Relaxed structures: Li2La

In Li2La, every La atom was replaced by Y, Ce or Lu. Each began in the structure of Li2La, and the atoms and the lattice relaxed within its symmetry.

Li2Y (Fd-3m), relaxed in PBEsol (VASP):
{"group": "Fd-3m", "origin": 2, "cell": {"a": 8.201}, "sites": [["Li", "16d", 0, 0, 0.5], ["Y", "8a", 0.125, 0.125, 0.125]]}

Li2Lu (Fd-3m), held on the lattice of Li2La, relaxed in PBEsol (VASP):
{"group": "Fd-3m", "origin": 2, "cell": {"a": 8.466}, "sites": [["Li", "16d", 0, 0, 0.5], ["Lu", "8a", 0.125, 0.125, 0.125]]}
